Monoclinic In3Co3V2O14 from first principles

The starting structure is that of Tl3V5O14 (P31m), with the V on one of its sites replaced by Co, and Tl replaced by In.

Method
VASP relaxed the atoms and the lattice in PBE+U, with PBE PAW potentials (O, V_pv, Co, In_d), a 520 eV cutoff, Gaussian smearing of 0.05 eV, U = 3.25 eV on V d, U = 3.32 eV on Co d and 3×3×7 k-points along the computed cell's own vectors. r2SCAN was run once at that geometry, with no U, from the same starting spins. The spins are collinear and spin–orbit coupling is left out, so no moment has an orbital part. An atom's moment is the part within a sphere round it, so the atoms' moments needn't add up to the cell's. In a test, such moments on V to Ni lay typically 0.2 to 0.4 μB from measured ordered moments. In a test, a search of spin orders like the one below ended with antiparallel spins for three in four known antiferromagnets, and with parallel ones for seven in eight ferromagnets.

Computing times, on virtual CPUs of a shared Intel Xeon server
Method | k-points | Work | Runs | Total CPU time
PBE+U (VASP) | 3×3×7 | 1 cell of 22 atoms, relaxed | 48 | 32 h
r2SCAN (VASP) | 3×3×7 | 1 cell of 22 atoms, fixed geometry | 1 | 2.2 h
A total includes any relaxation, mostly from another method's geometry, and further runs for band edges, spin states, other properties or references, whose cells and meshes can differ.

A machine-learned potential finds that the relaxed structure, once disturbed, distorts and gains about 79 meV per atom or more. The atoms moved far, or the cell changed much in shape, as it relaxed. So its bonds may not be those of the starting structure. The PBE+U formation energy is against the pure elements, each relaxed by the same method but with no U on V or Co. It includes the fitted corrections of Wang et al. (2021) that the Materials Project uses: −0.687 eV for each O, −1.700 eV for each V and −1.638 eV for each Co. In a test on known compounds, such values lay typically 0.05 eV per atom from measured enthalpies, and over 0.18 in one case of ten. It doesn't show whether the crystal is stable against other compounds.

Results
Property | Method and value
Net spin moment of the 22-atom cell | PBE+U gives 4.00 μB, r2SCAN gives 4.00 μB
Formation energy | PBE+U gives −1.685 eV/atom
Volume | PBE+U gives 14.31 Å³ per atom

In PBE+U the state given has antiparallel spins that don't cancel, and a gap at the computed k-points. Its spins started with sizes of 4 μB on Co. The crystal was first relaxed from a start with parallel spins, and one other pattern of signs was then tried at that geometry. That lay 49 meV per atom of Co below the first state, so it was relaxed in its turn and is the one given. The first had parallel spins, with a net moment of 12.00 μB for this cell. An order that wasn't tried may lie lower. The same was done from low starting moments on Co, which ended 41 meV per atom higher, with up to 2.4 μB on Co. The relaxation kept the symmetry of the atoms and their starting spins. Any distortions of under 0.02 Å were then averaged out. The crystal started in the space group P31m and ended in Cm. That change may belong to this one state at 0 K, and need not be seen in a sample.

Structure
The crystal is monoclinic (Cm). Its 22-atom cell in POSCAR format:
In3Co3V2O14
1.0
10.1585 -0.3104 -0.0027
-5.3481 9.2631 0.0055
-0.0009 0.0016 3.4048
O V Co In
14 2 3 3
Direct
0.4235 0.6812 0.0851
0.5765 0.2577 0.0851
0.7554 0.7285 0.6264
0 0.2356 0.596
0.2446 0.9731 0.6264
0.188 0.1748 0.095
0 0.8117 0.1194
0.812 0.9868 0.095
0.4918 0.8778 0.5766
0.3173 0.4811 0.5765
0.1749 0.6512 0.6019
0.6827 0.1637 0.5765
0.5082 0.386 0.5766
0.8251 0.4763 0.6019
0.646 0.3195 0.5958
0.354 0.6735 0.5958
0.2063 0.0156 0.1483
0.7937 0.8093 0.1483
0 0.1784 0.0982
0.3823 0.3992 0.0766
0 0.7021 0.6216
0.6177 0.0168 0.0766

Spin moments in μB, in the same order of atoms:
PBE+U: 0.00 0.00 0.42 −0.44 0.42 0.10 0.14 0.10 0.00 0.00 0.00 0.00 0.00 0.00 0.00 0.00 2.99 2.99 −2.93 0.01 0.01 0.01
r2SCAN: 0.00 0.00 0.47 −0.48 0.47 0.09 0.15 0.09 0.00 0.00 0.00 0.00 0.00 0.00 0.00 0.00 2.91 2.91 −2.80 0.01 0.01 0.01